Relaxed structures: ScPd2Sb

The crystal structure of ScPd2Sb was changed from Fm-3m to P63/mmc or Pnma. The composition was held, and the atoms and the lattice relaxed within each structure's symmetry.

ScPd2Sb (Fm-3m), unstable to distortion according to a learned potential, relaxed in PBEsol+SOC (our DFT code):
{"group": "Fm-3m", "cell": {"a": 6.518}, "sites": [["Pd", "8c", 0.25, 0.25, 0.25], ["Sb", "4b", 0, 0, 0.5], ["Sc", "4a", 0, 0, 0]]}

ScPd2Sb (Fm-3m), unstable to distortion according to a learned potential, relaxed in r2SCAN+SOC (our DFT code):
{"group": "Fm-3m", "cell": {"a": 6.567}, "sites": [["Pd", "8c", 0.25, 0.25, 0.25], ["Sb", "4b", 0, 0, 0.5], ["Sc", "4a", 0, 0, 0]]}

ScPd2Sb (P63/mmc), relaxed in PBEsol (VASP):
{"group": "P6_3/mmc", "cell": {"a": 4.437, "c": 8.535}, "sites": [["Pd", "4f", "1/3", "2/3", 0.5893], ["Sb", "2a", 0, 0, 0], ["Sc", "2c", "1/3", "2/3", 0.25]]}

ScPd2Sb (P63/mmc), relaxed in PBEsol+SOC (our DFT code):
{"group": "P6_3/mmc", "cell": {"a": 4.436, "c": 8.53}, "sites": [["Pd", "4f", "1/3", "2/3", 0.5893], ["Sb", "2a", 0, 0, 0], ["Sc", "2c", "1/3", "2/3", 0.25]]}

ScPd2Sb (P63/mmc), relaxed in r2SCAN+SOC (our DFT code):
{"group": "P6_3/mmc", "cell": {"a": 4.452, "c": 8.672}, "sites": [["Pd", "4f", "1/3", "2/3", 0.5908], ["Sb", "2a", 0, 0, 0], ["Sc", "2c", "1/3", "2/3", 0.25]]}

ScPd2Sb (P63/mmc), relaxed in HSE06 (our DFT code):
{"group": "P6_3/mmc", "cell": {"a": 4.455, "c": 8.62}, "sites": [["Pd", "4f", "1/3", "2/3", 0.589], ["Sb", "2a", 0, 0, 0], ["Sc", "2c", "1/3", "2/3", 0.25]]}

ScPd2Sb (Immm), relaxed in PBEsol (VASP):
{"group": "Immm", "cell": {"a": 4.308, "b": 4.309, "c": 7.447}, "sites": [["Pd", "4i", 0, 0, 0.2501], ["Sb", "2d", 0, 0.5, 0], ["Sc", "2b", 0, 0.5, 0.5]]}

ScPd2Sb (Immm), relaxed in PBEsol+SOC (our DFT code):
{"group": "Immm", "cell": {"a": 4.287, "b": 4.29, "c": 7.502}, "sites": [["Pd", "4i", 0, 0, 0.2501], ["Sb", "2d", 0, 0.5, 0], ["Sc", "2b", 0, 0.5, 0.5]]}

ScPd2Sb (Immm), relaxed in r2SCAN+SOC (our DFT code):
{"group": "Immm", "cell": {"a": 4.309, "b": 4.313, "c": 7.612}, "sites": [["Pd", "4i", 0, 0, 0.2501], ["Sb", "2d", 0, 0.5, 0], ["Sc", "2b", 0, 0.5, 0.5]]}

ScPd2Sb (started in Immm), relaxed in HSE06 (our DFT code):
{"group": "I4/mmm", "cell": {"a": 4.384, "c": 7.336}, "sites": [["Pd", "4d", 0, 0.5, 0.25], ["Sb", "2a", 0, 0, 0], ["Sc", "2b", 0, 0, 0.5]]}
